Relaxed structures: InAl2P3

In InAl2P3, one Al atom in 16 (site 1 of 2) was replaced by Ge or Pb. All runs used one cell of 48 atoms, in which the atoms and the lattice relaxed.

InAl2P3 (R3), relaxed in HSE06:
{"group": "R3", "cell": {"a": 6.859, "c": 19.531}, "sites": [["Al", "3a", 0, 0, 0.3335], ["Al", "9b", 0.0003, 0.3375, 0.8332], ["In", "3a", 0, 0, 0.6695], ["In", "3a", 0, 0, 0.9983], ["P", "3a", 0, 0, 0.1282], ["P", "3a", 0, 0, 0.4575], ["P", "3a", 0, 0, 0.7996], ["P", "9b", 0.0036, 0.3178, 0.2879]]}

Ge substituting for Al (site 1 of 2) in InAl2P3 (R3), 1 in 16, spin-polarized, relaxed in HSE06:
{"group": "R3", "cell": {"a": 13.703, "c": 19.641}, "sites": [["Al", "9b", 0, 0.8311, 0.1669], ["Al", "9b", 0.0004, 0.332, 0.1668], ["Al", "9b", 0.0005, 0.5004, 0.6662], ["Al", "9b", 0.0016, 0.8348, 0.8358], ["Al", "9b", 0.1667, 0.165, 0.4975], ["Ge", "3a", 0, 0, 0.6671], ["In", "3a", 0, 0, 0.0028], ["In", "3a", 0, 0, 0.3306], ["In", "9b", 0.0011, 0.4999, 0.3309], ["In", "9b", 0.1668, 0.3349, 0.3337], ["P", "3a", 0, 0, 0.2005], ["P", "3a", 0, 0, 0.5349], ["P", "3a", 0, 0, 0.8733], ["P", "9b", 0.0011, 0.5006, 0.2013], ["P", "9b", 0.0013, 0.3429, 0.7125], ["P", "9b", 0.0015, 0.842, 0.7151], ["P", "9b", 0.007, 0.8305, 0.0458], ["P", "9b", 0.166, 0.3335, 0.8763], ["P", "9b", 0.1665, 0.6752, 0.0437], ["P", "9b", 0.1669, 0.8325, 0.2045]]}

Ge substituting for Al (site 1 of 2) in InAl2P3 (R3), 1 in 16, spin-polarized, relaxed in PBEsol (doubtful):
{"group": "R3", "cell": {"a": 13.68, "c": 19.55}, "sites": [["Al", "9b", 0.0002, 0.3313, 0.1671], ["Al", "9b", 0.0004, 0.5009, 0.6662], ["Al", "9b", 0.0022, 0.8351, 0.8349], ["Al", "9b", 0.1645, 0.6672, 0.8334], ["Al", "9b", 0.1672, 0.1655, 0.4991], ["Ge", "3a", 0, 0, 0.6672], ["In", "3a", 0, 0, 0.0025], ["In", "3a", 0, 0, 0.3299], ["In", "9b", 0.0001, 0.499, 0.0009], ["In", "9b", 0.0003, 0.499, 0.3299], ["P", "3a", 0, 0, 0.1998], ["P", "3a", 0, 0, 0.5395], ["P", "3a", 0, 0, 0.8724], ["P", "9b", 0.0001, 0.4996, 0.5429], ["P", "9b", 0.0003, 0.4999, 0.2004], ["P", "9b", 0.0017, 0.8413, 0.7136], ["P", "9b", 0.0018, 0.3435, 0.7125], ["P", "9b", 0.0065, 0.83, 0.0456], ["P", "9b", 0.1665, 0.8328, 0.2049], ["P", "9b", 0.1676, 0.6755, 0.0448]]}

Ge substituting for Al (site 1 of 2) in InAl2P3 (R3), 1 in 16, spin-polarized, relaxed in r2SCAN:
{"group": "R3", "cell": {"a": 13.707, "c": 19.668}, "sites": [["Al", "9b", 0.0004, 0.3319, 0.1668], ["Al", "9b", 0.0005, 0.5005, 0.6661], ["Al", "9b", 0.0017, 0.8349, 0.8357], ["Al", "9b", 0.1644, 0.6667, 0.8335], ["Al", "9b", 0.1668, 0.165, 0.4976], ["Ge", "3a", 0, 0, 0.6673], ["In", "3a", 0, 0, 0.0028], ["In", "3a", 0, 0, 0.3304], ["In", "9b", 0.0011, 0.4998, 0.3307], ["In", "9b", 0.1667, 0.3349, 0.3337], ["P", "3a", 0, 0, 0.2003], ["P", "3a", 0, 0, 0.5349], ["P", "3a", 0, 0, 0.8733], ["P", "9b", 0.001, 0.5005, 0.2011], ["P", "9b", 0.0014, 0.3432, 0.7126], ["P", "9b", 0.0016, 0.8421, 0.7152], ["P", "9b", 0.0071, 0.8304, 0.0459], ["P", "9b", 0.1661, 0.3335, 0.8764], ["P", "9b", 0.1666, 0.6753, 0.0438], ["P", "9b", 0.1669, 0.8326, 0.2045]]}

Pb substituting for Al (site 1 of 2) in InAl2P3 (R3), 1 in 16, spin-polarized, relaxed in HSE06:
{"group": "R3", "cell": {"a": 13.775, "c": 19.714}, "sites": [["Al", "9b", 0.0003, 0.8319, 0.1669], ["Al", "9b", 0.0004, 0.3323, 0.167], ["Al", "9b", 0.0008, 0.4994, 0.6663], ["Al", "9b", 0.0015, 0.8328, 0.8377], ["Al", "9b", 0.166, 0.6684, 0.1624], ["In", "3a", 0, 0, 0.0016], ["In", "3a", 0, 0, 0.3307], ["In", "9b", 0.0024, 0.5009, 0], ["In", "9b", 0.1679, 0.3367, 0.6654], ["P", "3a", 0, 0, 0.2009], ["P", "3a", 0, 0, 0.5241], ["P", "3a", 0, 0, 0.8721], ["P", "9b", 0.0007, 0.3418, 0.7126], ["P", "9b", 0.0012, 0.827, 0.7187], ["P", "9b", 0.0019, 0.5007, 0.2026], ["P", "9b", 0.0097, 0.834, 0.0459], ["P", "9b", 0.166, 0.3344, 0.8768], ["P", "9b", 0.1669, 0.8327, 0.2042], ["P", "9b", 0.1684, 0.6774, 0.0426], ["Pb", "3a", 0, 0, 0.6637]]}

Pb substituting for Al (site 1 of 2) in InAl2P3 (R3), 1 in 16, spin-polarized, relaxed in PBEsol (doubtful):
{"group": "R3", "cell": {"a": 13.744, "c": 19.654}, "sites": [["Al", "9b", 0.0003, 0.332, 0.1671], ["Al", "9b", 0.0007, 0.4997, 0.6661], ["Al", "9b", 0.0018, 0.8327, 0.8377], ["Al", "9b", 0.1649, 0.6667, 0.8334], ["Al", "9b", 0.166, 0.6683, 0.1631], ["In", "3a", 0, 0, 0.0014], ["In", "3a", 0, 0, 0.3301], ["In", "9b", 0.0033, 0.501, 0.9999], ["In", "9b", 0.1675, 0.3371, 0.6646], ["P", "3a", 0, 0, 0.2003], ["P", "3a", 0, 0, 0.5269], ["P", "3a", 0, 0, 0.8715], ["P", "9b", 0.0008, 0.3421, 0.7127], ["P", "9b", 0.0014, 0.8255, 0.7183], ["P", "9b", 0.0016, 0.5003, 0.2022], ["P", "9b", 0.0092, 0.8336, 0.0457], ["P", "9b", 0.1661, 0.3346, 0.8767], ["P", "9b", 0.1667, 0.8327, 0.2043], ["P", "9b", 0.169, 0.6774, 0.0431], ["Pb", "3a", 0, 0, 0.6653]]}

Pb substituting for Al (site 1 of 2) in InAl2P3 (R3), 1 in 16, spin-polarized, relaxed in r2SCAN:
{"group": "R3", "cell": {"a": 13.778, "c": 19.746}, "sites": [["Al", "9b", 0.0003, 0.8319, 0.1668], ["Al", "9b", 0.0004, 0.3323, 0.1669], ["Al", "9b", 0.0008, 0.4994, 0.6662], ["Al", "9b", 0.0015, 0.8328, 0.8377], ["Al", "9b", 0.166, 0.6684, 0.1624], ["In", "3a", 0, 0, 0.0016], ["In", "3a", 0, 0, 0.3305], ["In", "9b", 0.0023, 0.5008, 0.9999], ["In", "9b", 0.1679, 0.3367, 0.6653], ["P", "3a", 0, 0, 0.2007], ["P", "3a", 0, 0, 0.5239], ["P", "3a", 0, 0, 0.872], ["P", "9b", 0.0007, 0.342, 0.7128], ["P", "9b", 0.0013, 0.8266, 0.7189], ["P", "9b", 0.0019, 0.5007, 0.2026], ["P", "9b", 0.0098, 0.834, 0.046], ["P", "9b", 0.166, 0.3345, 0.8769], ["P", "9b", 0.1669, 0.8327, 0.2042], ["P", "9b", 0.1684, 0.6775, 0.0427], ["Pb", "3a", 0, 0, 0.6636]]}
